Relaxed structures: CrCo5Ga4

Films of CrCo5Ga4 with (110) faces were cut to different thicknesses. Each has the bulk's composition, and bare surfaces. The in-plane lattice was held at the bulk's, and all atoms relaxed.

CrCo5Ga4 (P4/mmm), spin-polarized, relaxed in r2SCAN:
{"group": "P4/mmm", "cell": {"a": 2.853, "c": 14.25}, "sites": [["Co", "1d", 0.5, 0.5, 0.5], ["Co", "2h", 0.5, 0.5, 0.0977], ["Co", "2h", 0.5, 0.5, 0.3012], ["Cr", "1a", 0, 0, 0], ["Ga", "2g", 0, 0, 0.1977], ["Ga", "2g", 0, 0, 0.3994]]}

The (110) surface of CrCo5Ga4 (P4/mmm), 4.0 Å film, spin-polarized, relaxed in PBEsol:
20
Lattice="14.241 0 0 0 4.0022 0 0 0 15.0037" pbc="T T F"
Ga 2.611 2.001 6.154
Ga 11.63 2.001 6.154
Ga 5.487 2.001 6.415
Ga 8.754 2.001 6.415
Cr 0 2.001 6.49
Co 1.267 0 6.66
Co 3.942 0 6.68
Co 10.299 0 6.68
Co 12.974 0 6.66
Co 7.121 0 6.76
Co 7.121 2.001 8.244
Co 1.267 2.001 8.344
Co 3.942 2.001 8.323
Co 10.299 2.001 8.323
Co 12.974 2.001 8.344
Cr 0 0 8.514
Ga 5.487 0 8.589
Ga 8.754 0 8.589
Ga 2.611 0 8.849
Ga 11.63 0 8.849

The (110) surface of CrCo5Ga4 (P4/mmm), 6.0 Å film, spin-polarized, relaxed in PBEsol:
30
Lattice="14.241 0 0 0 4.0022 0 0 0 17.0073" pbc="T T F"
Ga 2.775 2.001 6.31
Ga 11.466 2.001 6.31
Ga 5.673 2.001 6.374
Ga 8.568 2.001 6.374
Cr 0 2.001 6.473
Co 4.234 0 6.59
Co 7.121 0 6.601
Co 10.007 0 6.59
Co 1.347 0 6.676
Co 12.894 0 6.676
Cr 0 0 8.504
Ga 2.853 0 8.504
Ga 5.679 0 8.504
Ga 8.562 0 8.504
Ga 11.388 0 8.504
Co 1.302 2.001 8.504
Co 4.23 2.001 8.504
Co 7.121 2.001 8.504
Co 10.011 2.001 8.504
Co 12.939 2.001 8.504
Co 1.347 0 10.331
Co 12.894 0 10.331
Co 4.234 0 10.417
Co 7.121 0 10.406
Co 10.007 0 10.417
Cr 0 2.001 10.535
Ga 5.673 2.001 10.633
Ga 8.568 2.001 10.633
Ga 2.775 2.001 10.698
Ga 11.466 2.001 10.698

The (110) surface of CrCo5Ga4 (P4/mmm), 8.0 Å film, spin-polarized, relaxed in PBEsol:
40
Lattice="14.241 0 0 0 4.0022 0 0 0 19.011" pbc="T T F"
Ga 2.774 2.001 6.277
Ga 5.671 2.001 6.338
Ga 8.57 2.001 6.338
Ga 11.467 2.001 6.277
Cr 0 2.001 6.443
Co 4.216 0 6.615
Co 7.121 0 6.603
Co 10.025 0 6.615
Co 1.352 0 6.686
Co 12.889 0 6.686
Cr 0 0 8.532
Ga 2.827 0 8.549
Ga 5.687 0 8.514
Ga 8.554 0 8.514
Ga 11.414 0 8.549
Co 1.326 2.001 8.454
Co 4.251 2.001 8.5
Co 7.121 2.001 8.514
Co 9.99 2.001 8.5
Co 12.915 2.001 8.454
Co 4.251 0 10.511
Co 7.121 0 10.497
Co 9.99 0 10.511
Cr 0 2.001 10.478
Ga 2.827 2.001 10.462
Ga 5.687 2.001 10.497
Ga 8.554 2.001 10.497
Ga 11.414 2.001 10.462
Co 1.326 0 10.557
Co 12.915 0 10.557
Co 1.352 2.001 12.325
Co 12.889 2.001 12.325
Co 4.216 2.001 12.396
Co 7.121 2.001 12.408
Co 10.025 2.001 12.396
Cr 0 0 12.568
Ga 2.774 0 12.734
Ga 5.671 0 12.673
Ga 8.57 0 12.673
Ga 11.467 0 12.734

The (110) surface of CrCo5Ga4 (P4/mmm), 8.0 Å film, spin-polarized, relaxed in r2SCAN (doubtful):
40
Lattice="14.2465 0 0 0 4.0357 0 0 0 19.011" pbc="T T F"
Ga 2.751 2.018 6.311
Ga 5.743 2.018 6.342
Ga 8.503 2.018 6.342
Ga 11.495 2.018 6.311
Co 4.273 0 6.521
Co 9.974 0 6.521
Cr 0 2.018 6.49
Co 1.41 0 6.564
Co 7.123 0 6.562
Co 12.836 0 6.564
Co 4.267 2.018 8.435
Co 9.979 2.018 8.435
Cr 0 0 8.477
Ga 2.793 0 8.525
Ga 5.69 0 8.53
Ga 8.556 0 8.53
Ga 11.453 0 8.525
Co 1.362 2.018 8.498
Co 7.123 2.018 8.507
Co 12.885 2.018 8.498
Co 1.362 0 10.513
Co 7.123 0 10.504
Co 12.885 0 10.513
Cr 0 2.018 10.534
Ga 2.793 2.018 10.486
Ga 5.69 2.018 10.481
Ga 8.556 2.018 10.481
Ga 11.453 2.018 10.486
Co 4.267 0 10.576
Co 9.979 0 10.576
Co 1.41 2.018 12.447
Co 7.123 2.018 12.449
Co 12.836 2.018 12.447
Cr 0 0 12.521
Co 4.273 2.018 12.49
Co 9.974 2.018 12.49
Ga 2.751 0 12.7
Ga 5.743 0 12.669
Ga 8.503 0 12.669
Ga 11.495 0 12.7
